Relaxed structures: MgCdZn4O6

One point defect at a time was put into MgCdZn4O6: Zn vacancy (site 1 of 4); Zn vacancy (site 3 of 4). The perfect cell has 36 atoms. Its lattice was held, and the atoms relaxed.

MgCdZn4O6 (P3m1), relaxed in PBEsol (Quantum ESPRESSO):
{"group": "P3m1", "cell": {"a": 3.261, "c": 16.212}, "sites": [["Cd", "1b", "1/3", "2/3", 0.6711], ["Mg", "1a", 0, 0, 0.005], ["O", "1a", 0, 0, 0.1265], ["O", "1a", 0, 0, 0.6077], ["O", "1b", "1/3", "2/3", 0.2882], ["O", "1b", "1/3", "2/3", 0.8065], ["O", "1c", "2/3", "1/3", 0.4487], ["O", "1c", "2/3", "1/3", 0.9674], ["Zn", "1a", 0, 0, 0.488], ["Zn", "1b", "1/3", "2/3", 0.1671], ["Zn", "1c", "2/3", "1/3", 0.3275], ["Zn", "1c", "2/3", "1/3", 0.8462]]}

A neutral Zn vacancy (site 1 of 4) in MgCdZn4O6 (P3m1), 36-atom cell, spin-polarized, relaxed in PBEsol (Quantum ESPRESSO):
{"group": "P31m", "cell": {"a": 5.649, "c": 16.212}, "sites": [["Cd", "3c", 0, 0.329, 0.3279], ["Mg", "3c", 0, 0.6688, 0.9949], ["O", "1a", 0, 0, 0.0177], ["O", "1a", 0, 0, 0.5522], ["O", "2b", "1/3", "2/3", 0.0311], ["O", "2b", "1/3", "2/3", 0.5522], ["O", "3c", 0, 0.3329, 0.7114], ["O", "3c", 0, 0.4036, 0.201], ["O", "3c", 0, 0.6627, 0.871], ["O", "3c", 0, 0.6668, 0.3937], ["Zn", "1a", 0, 0, 0.6734], ["Zn", "2b", "1/3", "2/3", 0.1501], ["Zn", "2b", "1/3", "2/3", 0.6738], ["Zn", "3c", 0, 0.3299, 0.8338], ["Zn", "3c", 0, 0.6668, 0.5125]]}

A neutral Zn vacancy (site 3 of 4) in MgCdZn4O6 (P3m1), 36-atom cell, spin-polarized, relaxed in PBEsol (Quantum ESPRESSO):
{"group": "P31m", "cell": {"a": 5.649, "c": 16.212}, "sites": [["Cd", "3c", 0, 0.3292, 0.3294], ["Mg", "3c", 0, 0.667, 0.9951], ["O", "1a", 0, 0, 0.0336], ["O", "1a", 0, 0, 0.541], ["O", "2b", "1/3", "2/3", 0.0333], ["O", "2b", "1/3", "2/3", 0.5498], ["O", "3c", 0, 0.3333, 0.1944], ["O", "3c", 0, 0.3785, 0.7146], ["O", "3c", 0, 0.662, 0.3924], ["O", "3c", 0, 0.669, 0.874], ["Zn", "1a", 0, 0, 0.154], ["Zn", "2b", "1/3", "2/3", 0.1541], ["Zn", "2b", "1/3", "2/3", 0.6709], ["Zn", "3c", 0, 0.3306, 0.8312], ["Zn", "3c", 0, 0.6708, 0.5132]]}
